Relaxed structures: ScCo3C

In ScCo3C, every Sc atom was replaced by Li, Mg, Al or Zn. Each began in the structure of ScCo3C, and the atoms and the lattice relaxed within its symmetry.

ScCo3C (Pm-3m), relaxed in LAK (VASP):
{"group": "Pm-3m", "cell": {"a": 3.826}, "sites": [["C", "1b", 0.5, 0.5, 0.5], ["Co", "3c", 0, 0.5, 0.5], ["Sc", "1a", 0, 0, 0]]}

LiCo3C (Pm-3m), spin-polarized, relaxed in LAK (VASP) (doubtful):
{"group": "Pm-3m", "cell": {"a": 3.846}, "sites": [["C", "1b", 0.5, 0.5, 0.5], ["Co", "3c", 0, 0.5, 0.5], ["Li", "1a", 0, 0, 0]]}

AlCo3C (Pm-3m), relaxed in PBE (Quantum ESPRESSO):
{"group": "Pm-3m", "cell": {"a": 3.714}, "sites": [["Al", "1a", 0, 0, 0], ["C", "1b", 0.5, 0.5, 0.5], ["Co", "3c", 0, 0.5, 0.5]]}

ZnCo3C (Pm-3m), spin-polarized, relaxed in PBE (Quantum ESPRESSO):
{"group": "Pm-3m", "cell": {"a": 3.726}, "sites": [["C", "1b", 0.5, 0.5, 0.5], ["Co", "3c", 0, 0.5, 0.5], ["Zn", "1a", 0, 0, 0]]}

LiCo3C (Pm-3m), held on the lattice of ScCo3C, spin-polarized, relaxed in PBE (Quantum ESPRESSO):
{"group": "Pm-3m", "cell": {"a": 3.803}, "sites": [["C", "1b", 0.5, 0.5, 0.5], ["Co", "3c", 0, 0.5, 0.5], ["Li", "1a", 0, 0, 0]]}
